Relaxed structures: La8Ge5Te

In La8Ge5Te, one Ge atom in 10 (site 1 of 2) was replaced by Sn or Pb. All runs used one cell of 28 atoms, in which the atoms and the lattice relaxed.

La8Ge5Te (I-4), relaxed in optPBE-vdW (VASP):
{"group": "I-4", "cell": {"a": 9.467, "c": 9.4}, "sites": [["Ge", "2a", 0, 0, 0], ["Ge", "8g", 0.1288, 0.2492, 0.3763], ["La", "8g", 0.0672, 0.313, 0.0629], ["La", "8g", 0.0723, 0.1706, 0.6891], ["Te", "2d", 0, 0.5, 0.75]]}

Sn substituting for Ge (site 1 of 2) in La8Ge5Te (I-4), 1 in 10, relaxed in r2SCAN (VASP):
{"group": "P-4", "cell": {"a": 9.483, "c": 9.425}, "sites": [["Ge", "1d", 0.5, 0.5, 0.5], ["Ge", "4h", 0.1295, 0.2493, 0.3755], ["Ge", "4h", 0.2516, 0.6274, 0.1245], ["La", "4h", 0.0679, 0.3227, 0.0669], ["La", "4h", 0.0728, 0.1726, 0.685], ["La", "4h", 0.1888, 0.5654, 0.4365], ["La", "4h", 0.328, 0.5702, 0.8121], ["Sn", "1a", 0, 0, 0], ["Te", "2g", 0, 0.5, 0.7487]]}

Sn substituting for Ge (site 1 of 2) in La8Ge5Te (I-4), 1 in 10, relaxed in PBEsol (GPAW):
{"group": "P-4", "cell": {"a": 9.314, "c": 9.285}, "sites": [["Ge", "1d", 0.5, 0.5, 0.5], ["Ge", "4h", 0.1287, 0.2497, 0.3754], ["Ge", "4h", 0.252, 0.6294, 0.1234], ["La", "4h", 0.0704, 0.3265, 0.0634], ["La", "4h", 0.075, 0.1724, 0.6876], ["La", "4h", 0.1851, 0.569, 0.4386], ["La", "4h", 0.3287, 0.5733, 0.8084], ["Sn", "1a", 0, 0, 0], ["Te", "2g", 0, 0.5, 0.7478]]}

Sn substituting for Ge (site 1 of 2) in La8Ge5Te (I-4), 1 in 10, relaxed in optPBE-vdW (VASP):
{"group": "P-4", "cell": {"a": 9.504, "c": 9.438}, "sites": [["Ge", "1d", 0.5, 0.5, 0.5], ["Ge", "4h", 0.13, 0.2491, 0.3755], ["Ge", "4h", 0.2515, 0.6286, 0.1239], ["La", "4h", 0.0689, 0.3236, 0.0657], ["La", "4h", 0.0737, 0.1722, 0.6858], ["La", "4h", 0.1877, 0.5661, 0.437], ["La", "4h", 0.3283, 0.5711, 0.8107], ["Sn", "1a", 0, 0, 0], ["Te", "2g", 0, 0.5, 0.7483]]}

Pb substituting for Ge (site 1 of 2) in La8Ge5Te (I-4), 1 in 10, relaxed in r2SCAN (VASP):
{"group": "P-4", "cell": {"a": 9.487, "c": 9.44}, "sites": [["Ge", "1d", 0.5, 0.5, 0.5], ["Ge", "4h", 0.1294, 0.2492, 0.375], ["Ge", "4h", 0.2518, 0.6273, 0.1245], ["La", "4h", 0.068, 0.3246, 0.0672], ["La", "4h", 0.0733, 0.1732, 0.6836], ["La", "4h", 0.1889, 0.5653, 0.4362], ["La", "4h", 0.3276, 0.5701, 0.812], ["Pb", "1a", 0, 0, 0], ["Te", "2g", 0, 0.5, 0.7482]]}

Pb substituting for Ge (site 1 of 2) in La8Ge5Te (I-4), 1 in 10, relaxed in PBEsol (GPAW):
{"group": "P-4", "cell": {"a": 9.317, "c": 9.301}, "sites": [["Ge", "1d", 0.5, 0.5, 0.5], ["Ge", "4h", 0.1286, 0.2496, 0.3749], ["Ge", "4h", 0.2522, 0.6294, 0.1235], ["La", "4h", 0.0706, 0.3288, 0.0638], ["La", "4h", 0.0756, 0.173, 0.686], ["La", "4h", 0.1853, 0.5687, 0.4383], ["La", "4h", 0.3283, 0.5732, 0.8085], ["Pb", "1a", 0, 0, 0], ["Te", "2g", 0, 0.5, 0.7472]]}

Pb substituting for Ge (site 1 of 2) in La8Ge5Te (I-4), 1 in 10, relaxed in optPBE-vdW (VASP):
{"group": "P-4", "cell": {"a": 9.509, "c": 9.453}, "sites": [["Ge", "1d", 0.5, 0.5, 0.5], ["Ge", "4h", 0.13, 0.249, 0.3749], ["Ge", "4h", 0.2517, 0.6285, 0.1239], ["La", "4h", 0.0692, 0.3259, 0.0659], ["La", "4h", 0.0744, 0.1727, 0.6842], ["La", "4h", 0.1879, 0.5657, 0.4367], ["La", "4h", 0.3278, 0.571, 0.8108], ["Pb", "1a", 0, 0, 0], ["Te", "2g", 0, 0.5, 0.7477]]}
